Crystal record: Gd2Fe12P7 (P-6)

The starting structure is Materials Project mp-1191833.

VASP relaxed the atoms and the lattice in PBE+U, with PBE PAW potentials (P, Fe_pv, Gd), a 520 eV cutoff, Gaussian smearing of 0.1 eV, U = 6 eV on Gd f and 4×4×7 k-points along the computed cell's own vectors. The spins are collinear and spin–orbit coupling is left out, so no moment has an orbital part. An atom's moment is the part within a sphere round it, so the atoms' moments needn't add up to the cell's. In a test, such moments on V to Ni lay typically 0.2 to 0.4 μB from measured ordered moments. In a test, a search of spin orders like the one below ended with antiparallel spins for three in four known antiferromagnets, and with parallel ones for seven in eight ferromagnets.

Computing times, on virtual CPUs of a shared Intel Xeon server
Method | k-points | Work | Runs | Total CPU time
PBE+U (VASP) | 4×4×7 | 1 cell of 21 atoms, relaxed | 5 | 15 h
A total includes any relaxation, mostly from another method's geometry, and further runs for band edges, spin states, other properties or references, whose cells and meshes can differ.

The PBE+U formation energy is against the pure elements, each relaxed by the same method, and has no fitted corrections. In a test on known compounds, such values lay typically 0.05 eV per atom from measured enthalpies, and over 0.18 in one case of ten. It doesn't show whether the crystal is stable against other compounds.

Property | Method and value
Net spin moment of the 21-atom cell | PBE+U gives 14.62 μB
Formation energy | PBE+U gives −0.702 eV/atom
Volume | PBE+U gives 12.17 Å³ per atom

In PBE+U the state given has antiparallel spins that don't cancel, and no gap or one of under 0.1 eV. Its spins started with sizes of 3 μB on Fe and 7 μB on Gd. The crystal was first relaxed from a start with the spin of Gd opposed to those of the 3d metals, and two other patterns of signs were then tried at that geometry. The first state is the one given. The nearest other had antiparallel spins that don't cancel, with a net moment of 0.42 μB for this cell, and lay 5 meV per atom of Fe or Gd above it. So small a difference leaves the true order open. The relaxation kept the symmetry of the atoms and their starting spins. Any distortions of under 0.02 Å were then averaged out.

The crystal is hexagonal, P-6 (No. 174), with a = 8.984 Å, c = 3.657 Å. These and the sites are of the conventional cell, and the computed one has 21 atoms.

Element | Site | Position | Spin moment in PBE+U (μB)
P | 3j | 0.4444, 0.0763, 0 | −0.02
P | 3k | 0.2232, 0.2673, 1/2 | −0.02
P | 1c | 1/3, 2/3, 0 | 0.00
Fe | 3j | 0.3886, 0.2968, 0 | 0.51
Fe | 3j | 0.1792, 0.3932, 0 | 0.46
Fe | 3k | 0.2852, 0.0502, 1/2 | 0.55
Fe | 3k | 0.1192, 0.5707, 1/2 | −1.43
Gd | 1a | 0, 0, 0 | 6.88
Gd | 1f | 2/3, 1/3, 1/2 | 6.87